Relaxed structures: Sn3S5Se

The amount of As in Sn3S5Se was varied, by putting it in place of one S atom (site 5 of 5) in cells of 27, 18 and 9 atoms. In each cell the atoms and the lattice relaxed.

As substituting for S (site 5 of 5) in Sn3S5Se (Cm), 6.67% As, relaxed in PBE+D3(BJ) (VASP):
27
Lattice="-2.0496 0 8.2826 -6.4974 -5.5981 -0.339 6.4974 -5.5981 0.339" pbc="T T T"
Sn -0.06 -3.723 0.044
S 1.824 -9.356 0.257
S 1.824 -5.572 0.257
S 1.802 -1.866 0.293
Sn 6.437 -5.607 0.383
S -6.762 -5.573 2.27
Sn -4.974 -7.464 2.499
S -0.245 -7.464 2.523
Sn -4.968 -3.744 2.485
S -0.265 -3.757 2.609
S -3.176 -5.598 2.815
Sn 1.529 -5.586 2.824
S 3.323 -7.464 3.145
S 3.322 -3.732 3.154
Se -5.469 -3.768 5.123
Se -5.418 -7.464 5.165
Sn -3.489 -9.332 5.406
Sn -3.489 -5.596 5.406
Se 1.029 -5.562 5.462
S -1.704 -7.464 5.667
S -1.743 -3.723 5.704
Sn 2.925 -7.464 5.783
S 4.754 -5.607 6.043
S -3.803 -9.266 7.99
S -3.803 -5.662 7.99
As -4.04 -1.866 8.12
Sn -2.008 -7.464 8.254

As substituting for S (site 5 of 5) in Sn3S5Se (Cm), 10% As, relaxed in PBE+D3(BJ) (VASP):
18
Lattice="-6.377 1.7702 -0.3936 0.127 7.512 -0.092 1.9175 -3.617 -8.2648" pbc="T T T"
S -2.487 3.636 -8.461
S -2.646 0.009 -8.413
Sn 1.915 0.113 -8.258
S -4.534 5.664 -6.175
S -4.639 1.886 -6.1
Sn -2.814 3.753 -5.896
Sn -2.881 0.012 -5.825
S -1.057 1.877 -5.549
S -1.014 5.629 -5.523
Se -3.341 3.763 -3.258
Se -3.399 0.082 -3.197
Sn -1.411 1.907 -2.897
Sn -1.424 5.676 -2.942
S 0.306 0.033 -2.63
S 0.367 3.775 -2.606
S -1.764 1.888 -0.317
As -1.844 5.733 -0.256
Sn -0.011 0.025 -0.014

As substituting for S (site 5 of 5) in Sn3S5Se (Cm), 20% As, relaxed in PBE+D3(BJ) (VASP):
9
Lattice="0 -3.7114 0 -6.3222 1.8557 -0.4336 1.878 0 -8.4221" pbc="T T T"
Sn -4.441 -1.856 -8.843
S -2.525 0 -8.59
S -4.592 -1.856 -6.26
Sn -2.834 0 -5.95
S -1.065 -1.856 -5.555
Se -3.449 0 -3.353
Sn -1.54 -1.856 -2.889
S 0.273 0 -2.636
As -2.047 -1.856 -0.202
